Relaxed structures: TiPbCSn

Hydrostatic pressure was applied to TiPbCSn. The atoms and the lattice relaxed at each pressure.

TiPbCSn (P3m1), spin-polarized, unstable to distortion according to a learned potential, relaxed in PBEsol (VASP):
{"group": "P3m1", "cell": {"a": 3.408, "c": 16.236}, "sites": [["C", "1a", 0, 0, 0.23], ["C", "1c", "2/3", "1/3", 0.0479], ["Pb", "1b", "1/3", "2/3", 0.9792], ["Pb", "1c", "2/3", "1/3", 0.6608], ["Sn", "1a", 0, 0, 0.3615], ["Sn", "1c", "2/3", "1/3", 0.1784], ["Ti", "1b", "1/3", "2/3", 0.8039], ["Ti", "1c", "2/3", "1/3", 0.4902]]}

TiPbCSn (P3m1), at 1 GPa, spin-polarized, relaxed in PBEsol (VASP):
{"group": "P3m1", "cell": {"a": 3.389, "c": 16.204}, "sites": [["C", "1a", 0, 0, 0.2303], ["C", "1c", "2/3", "1/3", 0.0479], ["Pb", "1b", "1/3", "2/3", 0.9785], ["Pb", "1c", "2/3", "1/3", 0.6609], ["Sn", "1a", 0, 0, 0.3616], ["Sn", "1c", "2/3", "1/3", 0.1783], ["Ti", "1b", "1/3", "2/3", 0.804], ["Ti", "1c", "2/3", "1/3", 0.4905]]}

TiPbCSn (P3m1), at 2 GPa, spin-polarized, relaxed in PBEsol (VASP):
{"group": "P3m1", "cell": {"a": 3.368, "c": 16.184}, "sites": [["C", "1a", 0, 0, 0.2307], ["C", "1c", "2/3", "1/3", 0.0479], ["Pb", "1b", "1/3", "2/3", 0.9778], ["Pb", "1c", "2/3", "1/3", 0.6609], ["Sn", "1a", 0, 0, 0.3618], ["Sn", "1c", "2/3", "1/3", 0.1782], ["Ti", "1b", "1/3", "2/3", 0.8041], ["Ti", "1c", "2/3", "1/3", 0.4907]]}

TiPbCSn (P3m1), at 4 GPa, spin-polarized, relaxed in PBEsol (VASP) (doubtful):
{"group": "P3m1", "cell": {"a": 3.339, "c": 16.117}, "sites": [["C", "1a", 0, 0, 0.2312], ["C", "1c", "2/3", "1/3", 0.0478], ["Pb", "1b", "1/3", "2/3", 0.9768], ["Pb", "1c", "2/3", "1/3", 0.6609], ["Sn", "1a", 0, 0, 0.3622], ["Sn", "1c", "2/3", "1/3", 0.178], ["Ti", "1b", "1/3", "2/3", 0.804], ["Ti", "1c", "2/3", "1/3", 0.4913]]}
